Relaxed structures: NbIr3

In NbIr3, one Ir atom in 24 was replaced by Na, Hf or Ta. All runs used one cell of 32 atoms, in which the atoms and the lattice relaxed.

Na substituting for Ir in NbIr3 (Pm-3m), 1 in 24, relaxed in r2SCAN:
{"group": "P4/mmm", "cell": {"a": 7.832, "c": 7.782}, "sites": [["Ir", "1b", 0, 0, 0.5], ["Ir", "1c", 0.5, 0.5, 0], ["Ir", "1d", 0.5, 0.5, 0.5], ["Ir", "2e", 0, 0.5, 0.5], ["Ir", "2f", 0, 0.5, 0], ["Ir", "8s", 0, 0.2526, 0.2539], ["Ir", "8t", 0.2507, 0.5, 0.2501], ["Na", "1a", 0, 0, 0], ["Nb", "4j", 0.254, 0.254, 0], ["Nb", "4k", 0.2494, 0.2494, 0.5]]}

Na substituting for Ir in NbIr3 (Pm-3m), 1 in 24, relaxed in PBEsol:
{"group": "P4/mmm", "cell": {"a": 7.792, "c": 7.754}, "sites": [["Ir", "1b", 0, 0, 0.5], ["Ir", "1c", 0.5, 0.5, 0], ["Ir", "1d", 0.5, 0.5, 0.5], ["Ir", "2e", 0, 0.5, 0.5], ["Ir", "2f", 0, 0.5, 0], ["Ir", "8s", 0, 0.2526, 0.2539], ["Ir", "8t", 0.2507, 0.5, 0.25], ["Na", "1a", 0, 0, 0], ["Nb", "4j", 0.2537, 0.2537, 0], ["Nb", "4k", 0.2495, 0.2495, 0.5]]}

Na substituting for Ir in NbIr3 (Pm-3m), 1 in 24, relaxed in HSE06:
{"group": "P4/mmm", "cell": {"a": 7.796, "c": 7.743}, "sites": [["Ir", "1b", 0, 0, 0.5], ["Ir", "1c", 0.5, 0.5, 0], ["Ir", "1d", 0.5, 0.5, 0.5], ["Ir", "2e", 0, 0.5, 0.5], ["Ir", "2f", 0, 0.5, 0], ["Ir", "8s", 0, 0.2529, 0.2545], ["Ir", "8t", 0.2509, 0.5, 0.2498], ["Na", "1a", 0, 0, 0], ["Nb", "4j", 0.254, 0.254, 0], ["Nb", "4k", 0.2494, 0.2494, 0.5]]}

Hf substituting for Ir in NbIr3 (Pm-3m), 1 in 24, relaxed in r2SCAN:
{"group": "P4/mmm", "cell": {"a": 7.866, "c": 7.781}, "sites": [["Hf", "1a", 0, 0, 0], ["Ir", "1b", 0, 0, 0.5], ["Ir", "1c", 0.5, 0.5, 0], ["Ir", "1d", 0.5, 0.5, 0.5], ["Ir", "2e", 0, 0.5, 0.5], ["Ir", "2f", 0, 0.5, 0], ["Ir", "8s", 0, 0.2531, 0.2498], ["Ir", "8t", 0.2497, 0.5, 0.2516], ["Nb", "4j", 0.2604, 0.2604, 0], ["Nb", "4k", 0.2484, 0.2484, 0.5]]}

Hf substituting for Ir in NbIr3 (Pm-3m), 1 in 24, relaxed in PBEsol:
{"group": "P4/mmm", "cell": {"a": 7.823, "c": 7.752}, "sites": [["Hf", "1a", 0, 0, 0], ["Ir", "1b", 0, 0, 0.5], ["Ir", "1c", 0.5, 0.5, 0], ["Ir", "1d", 0.5, 0.5, 0.5], ["Ir", "2e", 0, 0.5, 0.5], ["Ir", "2f", 0, 0.5, 0], ["Ir", "8s", 0, 0.253, 0.2503], ["Ir", "8t", 0.2498, 0.5, 0.2517], ["Nb", "4j", 0.2593, 0.2593, 0], ["Nb", "4k", 0.2487, 0.2487, 0.5]]}

Hf substituting for Ir in NbIr3 (Pm-3m), 1 in 24, relaxed in HSE06:
{"group": "P4/mmm", "cell": {"a": 7.833, "c": 7.743}, "sites": [["Hf", "1a", 0, 0, 0], ["Ir", "1b", 0, 0, 0.5], ["Ir", "1c", 0.5, 0.5, 0], ["Ir", "1d", 0.5, 0.5, 0.5], ["Ir", "2e", 0, 0.5, 0.5], ["Ir", "2f", 0, 0.5, 0], ["Ir", "8s", 0, 0.2532, 0.2499], ["Ir", "8t", 0.2498, 0.5, 0.2513], ["Nb", "4j", 0.2615, 0.2615, 0], ["Nb", "4k", 0.2482, 0.2482, 0.5]]}

Ta substituting for Ir in NbIr3 (Pm-3m), 1 in 24, relaxed in r2SCAN:
{"group": "P4/mmm", "cell": {"a": 7.84, "c": 7.787}, "sites": [["Ir", "1b", 0, 0, 0.5], ["Ir", "1c", 0.5, 0.5, 0], ["Ir", "1d", 0.5, 0.5, 0.5], ["Ir", "2e", 0, 0.5, 0.5], ["Ir", "2f", 0, 0.5, 0], ["Ir", "8s", 0, 0.2519, 0.2487], ["Ir", "8t", 0.2497, 0.5, 0.252], ["Nb", "4j", 0.2559, 0.2559, 0], ["Nb", "4k", 0.2493, 0.2493, 0.5], ["Ta", "1a", 0, 0, 0]]}

Ta substituting for Ir in NbIr3 (Pm-3m), 1 in 24, relaxed in PBEsol:
{"group": "P4/mmm", "cell": {"a": 7.802, "c": 7.755}, "sites": [["Ir", "1b", 0, 0, 0.5], ["Ir", "1c", 0.5, 0.5, 0], ["Ir", "1d", 0.5, 0.5, 0.5], ["Ir", "2e", 0, 0.5, 0.5], ["Ir", "2f", 0, 0.5, 0], ["Ir", "8s", 0, 0.2519, 0.2489], ["Ir", "8t", 0.2497, 0.5, 0.2519], ["Nb", "4j", 0.2554, 0.2554, 0], ["Nb", "4k", 0.2494, 0.2494, 0.5], ["Ta", "1a", 0, 0, 0]]}

Ta substituting for Ir in NbIr3 (Pm-3m), 1 in 24, relaxed in HSE06:
{"group": "P4/mmm", "cell": {"a": 7.802, "c": 7.754}, "sites": [["Ir", "1b", 0, 0, 0.5], ["Ir", "1c", 0.5, 0.5, 0], ["Ir", "1d", 0.5, 0.5, 0.5], ["Ir", "2e", 0, 0.5, 0.5], ["Ir", "2f", 0, 0.5, 0], ["Ir", "8s", 0, 0.252, 0.2493], ["Ir", "8t", 0.2497, 0.5, 0.2519], ["Nb", "4j", 0.256, 0.256, 0], ["Nb", "4k", 0.2495, 0.2495, 0.5], ["Ta", "1a", 0, 0, 0]]}
